Relaxed structures: MoCuAl4

In MoCuAl4, one Mo atom in 4 was replaced by V, Cr or W. All runs used one cell of 24 atoms, in which the atoms and the lattice relaxed.

MoCuAl4 (P4/mmm), relaxed in vdW-DF3-opt1 (Quantum ESPRESSO):
{"group": "P4/mmm", "cell": {"a": 3.943, "c": 6.523}, "sites": [["Al", "4i", 0, 0.5, 0.2329], ["Cu", "1c", 0.5, 0.5, 0], ["Mo", "1b", 0, 0, 0.5]]}

MoCuAl4 (P4/mmm), relaxed in HSE06 (our DFT code):
{"group": "P4/mmm", "cell": {"a": 3.955, "c": 6.541}, "sites": [["Al", "4i", 0, 0.5, 0.2356], ["Cu", "1c", 0.5, 0.5, 0], ["Mo", "1b", 0, 0, 0.5]]}

MoCuAl4 (P4/mmm), relaxed in HSE03 (our DFT code):
{"group": "P4/mmm", "cell": {"a": 3.958, "c": 6.546}, "sites": [["Al", "4i", 0, 0.5, 0.2356], ["Cu", "1c", 0.5, 0.5, 0], ["Mo", "1b", 0, 0, 0.5]]}

V substituting for Mo in MoCuAl4 (P4/mmm), 1 in 4, spin-polarized, relaxed in r2SCAN (our DFT code):
{"group": "I4/mmm", "cell": {"a": 7.917, "c": 13.109}, "sites": [["Al", "16n", 0, 0.2507, 0.3651], ["Al", "16n", 0, 0.2515, 0.1364], ["Cu", "8f", 0.25, 0.25, 0.25], ["Mo", "2b", 0, 0, 0.5], ["Mo", "4c", 0, 0.5, 0], ["V", "2a", 0, 0, 0]]}

V substituting for Mo in MoCuAl4 (P4/mmm), 1 in 4, spin-polarized, relaxed in PBEsol (our DFT code):
{"group": "I4/mmm", "cell": {"a": 7.906, "c": 12.941}, "sites": [["Al", "16n", 0, 0.2485, 0.1331], ["Al", "16n", 0, 0.2504, 0.3664], ["Cu", "8f", 0.25, 0.25, 0.25], ["Mo", "2b", 0, 0, 0.5], ["Mo", "4c", 0, 0.5, 0], ["V", "2a", 0, 0, 0]]}

V substituting for Mo in MoCuAl4 (P4/mmm), 1 in 4, spin-polarized, relaxed in HSE06 (our DFT code):
{"group": "I4/mmm", "cell": {"a": 7.923, "c": 13.206}, "sites": [["Al", "16n", 0, 0.2509, 0.3663], ["Al", "16n", 0, 0.2535, 0.1375], ["Cu", "8f", 0.25, 0.25, 0.25], ["Mo", "2b", 0, 0, 0.5], ["Mo", "4c", 0, 0.5, 0], ["V", "2a", 0, 0, 0]]}

V substituting for Mo in MoCuAl4 (P4/mmm), 1 in 4, spin-polarized, relaxed in HSE03 (our DFT code):
{"group": "I4/mmm", "cell": {"a": 7.933, "c": 13.188}, "sites": [["Al", "16n", 0, 0.2509, 0.3666], ["Al", "16n", 0, 0.2532, 0.1369], ["Cu", "8f", 0.25, 0.25, 0.25], ["Mo", "2b", 0, 0, 0.5], ["Mo", "4c", 0, 0.5, 0], ["V", "2a", 0, 0, 0]]}

Cr substituting for Mo in MoCuAl4 (P4/mmm), 1 in 4, spin-polarized, relaxed in r2SCAN (our DFT code):
{"group": "I4/mmm", "cell": {"a": 7.912, "c": 13.125}, "sites": [["Al", "16n", 0, 0.2509, 0.3657], ["Al", "16n", 0, 0.2511, 0.1375], ["Cr", "2a", 0, 0, 0], ["Cu", "8f", 0.25, 0.25, 0.25], ["Mo", "2b", 0, 0, 0.5], ["Mo", "4c", 0, 0.5, 0]]}

Cr substituting for Mo in MoCuAl4 (P4/mmm), 1 in 4, spin-polarized, relaxed in PBEsol (our DFT code):
{"group": "I4/mmm", "cell": {"a": 7.9, "c": 12.909}, "sites": [["Al", "16n", 0, 0.247, 0.132], ["Al", "16n", 0, 0.2508, 0.3664], ["Cr", "2a", 0, 0, 0], ["Cu", "8f", 0.25, 0.25, 0.25], ["Mo", "2b", 0, 0, 0.5], ["Mo", "4c", 0, 0.5, 0]]}

Cr substituting for Mo in MoCuAl4 (P4/mmm), 1 in 4, spin-polarized, relaxed in HSE06 (our DFT code):
{"group": "I4/mmm", "cell": {"a": 7.887, "c": 13.379}, "sites": [["Al", "16n", 0, 0.251, 0.3671], ["Al", "16n", 0, 0.2534, 0.1406], ["Cr", "2a", 0, 0, 0], ["Cu", "8f", 0.25, 0.25, 0.25], ["Mo", "2b", 0, 0, 0.5], ["Mo", "4c", 0, 0.5, 0]]}

Cr substituting for Mo in MoCuAl4 (P4/mmm), 1 in 4, spin-polarized, relaxed in HSE03 (our DFT code):
{"group": "I4/mmm", "cell": {"a": 7.904, "c": 13.338}, "sites": [["Al", "16n", 0, 0.2508, 0.3673], ["Al", "16n", 0, 0.2534, 0.1399], ["Cr", "2a", 0, 0, 0], ["Cu", "8f", 0.25, 0.25, 0.25], ["Mo", "2b", 0, 0, 0.5], ["Mo", "4c", 0, 0.5, 0]]}

W substituting for Mo in MoCuAl4 (P4/mmm), 1 in 4, relaxed in r2SCAN (our DFT code):
{"group": "I4/mmm", "cell": {"a": 7.899, "c": 13.09}, "sites": [["Al", "16n", 0, 0.2499, 0.3656], ["Al", "16n", 0, 0.25, 0.1346], ["Cu", "8f", 0.25, 0.25, 0.25], ["Mo", "2b", 0, 0, 0.5], ["Mo", "4c", 0, 0.5, 0], ["W", "2a", 0, 0, 0]]}

W substituting for Mo in MoCuAl4 (P4/mmm), 1 in 4, relaxed in PBEsol (our DFT code):
{"group": "I4/mmm", "cell": {"a": 7.883, "c": 13.042}, "sites": [["Al", "16n", 0, 0.2499, 0.3665], ["Al", "16n", 0, 0.2502, 0.1338], ["Cu", "8f", 0.25, 0.25, 0.25], ["Mo", "2b", 0, 0, 0.5], ["Mo", "4c", 0, 0.5, 0], ["W", "2a", 0, 0, 0]]}

W substituting for Mo in MoCuAl4 (P4/mmm), 1 in 4, relaxed in vdW-DF3-opt1 (Quantum ESPRESSO):
{"group": "I4/mmm", "cell": {"a": 7.889, "c": 13.044}, "sites": [["Al", "16n", 0, 0.2499, 0.3665], ["Al", "16n", 0, 0.2502, 0.1338], ["Cu", "8f", 0.25, 0.25, 0.25], ["Mo", "2b", 0, 0, 0.5], ["Mo", "4c", 0, 0.5, 0], ["W", "2a", 0, 0, 0]]}

W substituting for Mo in MoCuAl4 (P4/mmm), 1 in 4, relaxed in HSE06 (our DFT code):
{"group": "I4/mmm", "cell": {"a": 7.911, "c": 13.091}, "sites": [["Al", "16n", 0, 0.2498, 0.3679], ["Al", "16n", 0, 0.2503, 0.1327], ["Cu", "8f", 0.25, 0.25, 0.25], ["Mo", "2b", 0, 0, 0.5], ["Mo", "4c", 0, 0.5, 0], ["W", "2a", 0, 0, 0]]}

W substituting for Mo in MoCuAl4 (P4/mmm), 1 in 4, relaxed in HSE03 (our DFT code):
{"group": "I4/mmm", "cell": {"a": 7.918, "c": 13.1}, "sites": [["Al", "16n", 0, 0.2498, 0.3679], ["Al", "16n", 0, 0.2503, 0.1327], ["Cu", "8f", 0.25, 0.25, 0.25], ["Mo", "2b", 0, 0, 0.5], ["Mo", "4c", 0, 0.5, 0], ["W", "2a", 0, 0, 0]]}
